Crystal record: Zr2VWCo2Si4 (C222)

Zr2VWCo2Si4 was derived from ZrWCoSi2 (I-4m2; itself made from Co2ZrSi2 by substitution) by replacing 50% of the W by V in an ordered pattern.

We optimised the atoms and lattice with plane-wave r2SCAN in our DFT code, keeping the symmetry. For comparison we relaxed it with the hybrid HSE06 (our DFT code) and PBEsol (our DFT code).

Computing times, on virtual CPUs of a shared Intel Xeon server
Method | k-points | One run
r2SCAN (our DFT code) | 6×7×7 | 2.5 min on 2 CPUs
PBEsol (our DFT code) | 6×7×7 | 3.3 min on 1 CPU
mBEEF (VASP) | 6×7×7 | not given
r2SCAN+rVV10 (our DFT code) | 6×7×7 | 3.3 min on 1 CPU
HSE06 (our DFT code) | 6×7×7 | 3.7 min on 12 CPUs
PBEsol+DMFT (w2dynamics) | 8×6×8 | not given
One run is the wall time to compute the 10-atom cell from scratch, at fixed geometry with those k-points, plus any analysis of its bands, orbitals and charges, which differs between methods. DMFT's k-points and times are for primitive cells, which can have fewer atoms, and one run covers its bands and all the iterations of its loop.

r2SCAN tends to overstate a metal's moments. HSE06 tends to make a metal's bands too wide and its moments too large, so a GGA is often nearer to measurement. Bulk Zr2VWCo2Si4 was computed with parallel spins. At its relaxed geometry under PBEsol, one antiparallel start ends within 15 meV per magnetic atom, so the true order is left open. That test may not hold for r2SCAN, which finds much larger moments.

The crystal is orthorhombic (C222). Its primitive cell in extended XYZ format, in Å:
10
Lattice="0 0 5.304 2.3412 -4.7587 0 5.9468 -0.0295 0" pbc="T T T"
Si 6.085 -2.939 5.283
Si 4.897 -0.524 2.673
Si 3.391 -4.264 2.673
Si 2.203 -1.85 5.283
Co 4.144 -2.394 3.978
Co 2.973 -0.015 1.326
Zr 0 0 0.015
Zr 1.171 -2.379 2.637
V 2.973 -0.015 3.978
W 4.144 -2.394 1.326

Property | Method and value
Formation energy (eV/atom) | r2SCAN gives −0.474, PBEsol gives −0.513
Spin moment per atom (μB) | r2SCAN gives 0.48, HSE06 gives 0.65, PBEsol gives 0.29
Volume per atom (Å³) | r2SCAN gives 14.97, PBEsol gives 14.64
Bulk modulus (GPa) | PBEsol gives 182

It has no band gap in r2SCAN. It has none in HSE06 either. Dynamical mean-field theory (PBEsol+DMFT in w2dynamics; U = 7.3 eV and J = 0.88 eV on Co d; U = 4.9 eV and J = 0.64 eV on V d) describes the paramagnet at 600 K. Such results depend on U and J. The paramagnet is a metal whose quasiparticles are damped, so its mass enhancement is rough. It has a mass enhancement of 1.7 and unscreened d moments of up to 1.0 μB.

At 0 K, r2SCAN finds no imaginary vibration at the zone centre. Its r2SCAN energy of mixing from ZrWCoSi2 and ZrVCoSi2 in the I-4m2 structure is +5 meV/atom.